Relaxed structures: Ga2Al2As3Sb

One point defect at a time was put into Ga2Al2As3Sb: Ga vacancy (site 1 of 4); Sb vacancy (site 1 of 2); Al interstitial. The perfect cell has 48 atoms. Its lattice was held, and the atoms relaxed.

A neutral Ga vacancy (site 1 of 4) in Ga2Al2As3Sb (Cm), 48-atom cell, spin-polarized, relaxed in r2SCAN:
47
Lattice="6.1411 -3.5456 0.0019 -6.1436 -3.5499 -0.0009 -0.0052 2.3687 -26.7701" pbc="T T T"
Ga -2.053 -1.18 -26.749
Ga 2.04 -1.179 -26.748
As -0.007 -4.725 -24.374
As -2.053 -1.179 -24.289
As 2.041 -1.177 -24.288
Ga -4.113 -2.355 -23.556
Ga -0.006 -2.375 -23.555
Ga 4.101 -2.352 -23.555
As -4.108 -2.359 -21.06
As -0.006 -2.37 -21.059
As 4.096 -2.356 -21.058
Al -2.055 -3.544 -20.299
Al 2.044 -3.543 -20.298
Al -0.005 0.001 -20.299
As -2.055 -3.544 -17.809
As 2.044 -3.543 -17.808
As -0.004 0.001 -17.809
Al -0.006 -4.727 -17.041
Al -2.052 -1.181 -17.036
Al 2.043 -1.179 -17.035
Sb -0.005 -4.728 -14.355
Sb -2.051 -1.181 -14.352
Sb 2.044 -1.18 -14.351
Ga -4.099 -2.365 -13.321
Ga -0.003 -2.364 -13.32
Ga 4.092 -2.362 -13.319
As -4.099 -2.365 -10.867
As -0.004 -2.364 -10.865
As 4.092 -2.362 -10.865
Al -2.051 -3.547 -10.087
Al 2.044 -3.546 -10.086
Al -0.002 0.001 -10.085
Sb -2.051 -3.548 -7.415
Sb 2.045 -3.547 -7.414
Sb -0.002 -0.001 -7.411
Ga -0.003 -4.729 -6.338
Ga -2.051 -1.184 -6.338
Ga 2.048 -1.183 -6.337
As -0.003 -4.728 -3.911
As -2.051 -1.186 -3.912
As 2.048 -1.184 -3.911
Al -4.105 -2.372 -3.094
Al -0.002 -2.357 -3.093
Al 4.102 -2.37 -3.092
As -4.149 -2.397 -0.653
As 4.147 -2.395 -0.651
As -0.001 -2.303 -0.652

A neutral Ga vacancy (site 1 of 4) in Ga2Al2As3Sb (Cm), 48-atom cell, spin-polarized, relaxed in PBEsol (doubtful):
47
Lattice="6.1332 -3.541 -0.0011 -6.1325 -3.5398 0.0006 0.0034 2.3581 -26.7161" pbc="T T T"
As -0.003 -4.716 -24.597
As -2.044 -1.178 -24.259
As 2.043 -1.18 -24.26
Ga -0.001 -2.42 -23.594
Ga -4.143 -2.327 -23.598
Ga 4.141 -2.328 -23.596
As -4.103 -2.35 -21.088
As 0.001 -2.377 -21.086
As 4.106 -2.351 -21.087
Al -2.049 -3.536 -20.321
Al 2.051 -3.537 -20.322
Al 0.002 -0.005 -20.321
As -2.047 -3.537 -17.818
As 2.051 -3.538 -17.819
As 0.002 -0.004 -17.817
Al 0.003 -4.719 -17.048
Al -2.042 -1.179 -17.035
Al 2.047 -1.18 -17.035
Sb 0.003 -4.72 -14.35
Sb -2.042 -1.181 -14.34
Sb 2.048 -1.181 -14.341
Ga -4.092 -2.358 -13.287
Ga 0 -2.36 -13.287
Ga 4.091 -2.359 -13.288
As -4.088 -2.361 -10.829
As 0.003 -2.361 -10.829
As 4.093 -2.362 -10.829
Al -2.042 -3.541 -10.038
Al 2.047 -3.541 -10.038
Al 0.002 -0.001 -10.028
Sb -2.042 -3.542 -7.361
Sb 2.047 -3.543 -7.362
Sb 0.003 -0.004 -7.345
Ga 0.002 -4.717 -6.257
Ga -2.049 -1.185 -6.255
Ga 2.053 -1.186 -6.254
As 0.005 -4.714 -3.831
As -2.051 -1.191 -3.829
As 2.061 -1.193 -3.828
Al -4.104 -2.377 -2.991
Al 4.116 -2.379 -2.988
Al 0.005 -2.343 -2.993
As -4.231 -2.446 -0.542
As 4.236 -2.447 -0.537
As 0.002 -2.2 -0.546
Ga -2.044 -3.541 -0.017
Ga 2.045 -3.543 -0.018

A neutral Sb vacancy (site 1 of 2) in Ga2Al2As3Sb (Cm), 48-atom cell, relaxed in r2SCAN:
47
Lattice="6.1411 -3.5456 0.0019 -6.1436 -3.5499 -0.0009 -0.0052 2.3687 -26.7701" pbc="T T T"
Ga -0.008 -4.727 -26.693
Ga -2.055 -1.179 -26.698
Ga 2.042 -1.178 -26.697
As -0.007 -4.728 -24.224
As -2.054 -1.18 -24.23
As 2.042 -1.178 -24.229
Ga -4.099 -2.364 -23.436
Ga -0.006 -2.359 -23.436
Ga 4.087 -2.362 -23.434
As -4.101 -2.364 -20.958
As -0.006 -2.362 -20.957
As 4.088 -2.361 -20.956
Al -2.053 -3.546 -20.173
Al 2.041 -3.545 -20.172
Al -0.005 0.003 -20.172
As -2.078 -3.532 -17.684
As 2.066 -3.531 -17.683
As -0.005 -0.025 -17.683
Al -0.006 -4.728 -17.221
Al -2.052 -1.181 -16.791
Al 2.043 -1.18 -16.79
Sb -2.052 -1.182 -14.157
Sb 2.045 -1.182 -14.156
Ga -0.004 -2.941 -13.5
Ga -4.598 -2.079 -13.5
Ga 4.594 -2.074 -13.498
As -0.004 -2.398 -10.977
As -4.129 -2.347 -10.977
As 4.122 -2.344 -10.975
Al -2.058 -3.543 -10.214
Al 2.051 -3.541 -10.214
Al -0.002 -0.007 -10.214
Sb -2.063 -3.54 -7.499
Sb 2.057 -3.538 -7.498
Sb -0.002 -0.014 -7.498
Ga -0.002 -4.73 -6.463
Ga -2.048 -1.183 -6.427
Ga 2.047 -1.182 -6.426
As -0.003 -4.729 -3.991
As -2.049 -1.183 -3.969
As 2.046 -1.181 -3.968
Al -4.1 -2.364 -3.2
Al -0.001 -2.368 -3.2
Al 4.097 -2.361 -3.199
As -4.098 -2.366 -0.725
As -0.001 -2.366 -0.724
As 4.096 -2.363 -0.724

A neutral Sb vacancy (site 1 of 2) in Ga2Al2As3Sb (Cm), 48-atom cell, relaxed in PBEsol:
47
Lattice="6.1332 -3.541 -0.0011 -6.1325 -3.5398 0.0006 0.0034 2.3581 -26.7161" pbc="T T T"
Ga 0.004 -4.723 -26.632
Ga -2.042 -1.181 -26.638
Ga 2.049 -1.182 -26.638
As 0.004 -4.724 -24.162
As -2.042 -1.182 -24.172
As 2.048 -1.182 -24.172
Ga -4.082 -2.364 -23.371
Ga 0.003 -2.358 -23.374
Ga 4.088 -2.365 -23.373
As -4.079 -2.366 -20.895
As 0.003 -2.356 -20.897
As 4.086 -2.367 -20.896
Al -2.031 -3.548 -20.104
Al 2.037 -3.549 -20.104
Al 0.003 0.009 -20.103
As -2.06 -3.532 -17.617
As 2.066 -3.532 -17.617
As 0.003 -0.023 -17.615
Al 0.003 -4.722 -17.04
Al -2.042 -1.182 -16.747
Al 2.048 -1.182 -16.747
Sb -2.044 -1.184 -14.113
Sb 2.049 -1.181 -14.114
Ga 0.004 -2.955 -13.52
Ga -4.604 -2.063 -13.518
Ga 4.607 -2.068 -13.52
As 0.002 -2.398 -10.999
As -4.119 -2.341 -10.998
As 4.124 -2.342 -10.999
Al -2.05 -3.535 -10.224
Al 2.055 -3.536 -10.223
Al 0.002 -0.009 -10.222
Sb -2.058 -3.531 -7.513
Sb 2.062 -3.532 -7.512
Sb 0.002 -0.019 -7.51
Ga -0.001 -4.719 -6.476
Ga -2.046 -1.18 -6.428
Ga 2.044 -1.18 -6.429
As 0.001 -4.72 -4.005
As -2.044 -1.18 -3.972
As 2.046 -1.181 -3.973
Al -4.094 -2.357 -3.197
Al 0 -2.365 -3.198
Al 4.095 -2.358 -3.198
As -4.091 -2.359 -0.721
As 0 -2.362 -0.721
As 4.091 -2.36 -0.722
